Relaxed structures: Y3Zn2Ga

The outermost plane of Ga on both faces of a (110) film of Y3Zn2Ga was replaced by Al, In or Sn. The film has 18 atoms in its cell. They relaxed, at the in-plane lattice that an earlier step gave it.

A (110) film of Y3Zn2Ga, about 8 Å thick, relaxed in PBEsol:
18
Lattice="10.6321 0 0 0 4.9714 0 0 0 17.9719" pbc="T T F"
Ga 5.316 0 6.51
Y 0 2.486 6.534
Zn 1.773 0 6.594
Zn 8.859 0 6.594
Y 3.547 2.486 6.554
Y 7.086 2.486 6.554
Y 0 0 8.986
Y 3.505 0 8.986
Y 7.127 0 8.986
Zn 1.706 2.486 8.986
Ga 5.316 2.486 8.986
Zn 8.927 2.486 8.986
Zn 1.773 0 11.378
Zn 8.859 0 11.378
Y 0 2.486 11.438
Y 3.547 2.486 11.418
Y 7.086 2.486 11.418
Ga 5.316 0 11.461

A (110) film of Y3Zn2Ga, about 8 Å thick, with Al for the outermost Ga, relaxed in PBEsol:
18
Lattice="10.6321 0 0 0 4.9714 0 0 0 17.951" pbc="T T F"
Al 5.316 0 6.409
Y 0 2.486 6.519
Y 3.527 2.486 6.548
Y 7.105 2.486 6.548
Zn 1.797 0 6.59
Zn 8.835 0 6.59
Y 0 0 8.976
Y 3.52 0 8.976
Y 7.113 0 8.976
Zn 1.703 2.486 8.976
Ga 5.316 2.486 8.976
Zn 8.929 2.486 8.976
Zn 1.797 0 11.361
Zn 8.835 0 11.361
Y 0 2.486 11.432
Y 3.527 2.486 11.403
Y 7.105 2.486 11.403
Al 5.316 0 11.542

A (110) film of Y3Zn2Ga, about 8 Å thick, with In for the outermost Ga, relaxed in PBEsol:
18
Lattice="10.6321 0 0 0 4.9714 0 0 0 17.951" pbc="T T F"
In 5.316 0 6.252
Y 0 2.486 6.483
Zn 1.76 0 6.584
Zn 8.872 0 6.584
Y 3.472 2.486 6.562
Y 7.16 2.486 6.562
Y 0 0 8.976
Y 3.505 0 8.976
Y 7.127 0 8.976
Zn 1.662 2.486 8.976
Ga 5.316 2.486 8.976
Zn 8.971 2.486 8.976
Zn 1.76 0 11.367
Zn 8.872 0 11.367
Y 3.472 2.486 11.389
Y 7.16 2.486 11.389
Y 0 2.486 11.468
In 5.316 0 11.699

A (110) film of Y3Zn2Ga, about 8 Å thick, with Sn for the outermost Ga, relaxed in PBEsol:
18
Lattice="10.6321 0 0 0 4.9714 0 0 0 17.951" pbc="T T F"
Sn 5.316 0 6.024
Y 0 2.486 6.545
Y 3.576 2.486 6.522
Y 7.056 2.486 6.522
Zn 1.798 0 6.623
Zn 8.834 0 6.623
Y 0 0 8.976
Y 3.597 0 8.976
Y 7.035 0 8.976
Zn 1.763 2.486 8.976
Ga 5.316 2.486 8.976
Zn 8.869 2.486 8.976
Zn 1.798 0 11.328
Zn 8.834 0 11.328
Y 0 2.486 11.406
Y 3.576 2.486 11.429
Y 7.056 2.486 11.429
Sn 5.316 0 11.927
